Relaxed structures: Ir2Bi5O12

In Ir2Bi5O12, every Bi atom was replaced by P, As or Sb. Each began in the structure of Ir2Bi5O12, and the atoms and the lattice relaxed within its symmetry.

Ir2Bi5O12 (C2/m), relaxed in PBEsol (VASP):
{"group": "C2/m", "cell": {"a": 12.645, "b": 6.157, "c": 7.324, "beta": 106.69}, "sites": [["Bi", "2a", 0, 0, 0], ["Bi", "4i", 0.1968, 0.5, 0.3367], ["Bi", "4i", 0.1977, 0.5, 0.8582], ["Ir", "4h", 0, 0.2481, 0.5], ["O", "4i", 0.0011, 0, 0.329], ["O", "4i", 0.0025, 0.5, 0.3242], ["O", "8j", 0.1526, 0.247, 0.0804], ["O", "8j", 0.1623, 0.2654, 0.5828]]}

Ir2Sb5O12 (C2/m), held on the lattice of Ir2Bi5O12, relaxed in PBEsol (VASP):
{"group": "C2/m", "cell": {"a": 12.645, "b": 6.157, "c": 7.324, "beta": 106.69}, "sites": [["Ir", "4h", 0, 0.2501, 0.5], ["O", "4i", 0.0069, 0, 0.3331], ["O", "4i", 0.0117, 0.5, 0.324], ["O", "8j", 0.1454, 0.2243, 0.1335], ["O", "8j", 0.1636, 0.2754, 0.5945], ["Sb", "2a", 0, 0, 0], ["Sb", "4i", 0.1831, 0.5, 0.3226], ["Sb", "4i", 0.2194, 0.5, 0.823]]}
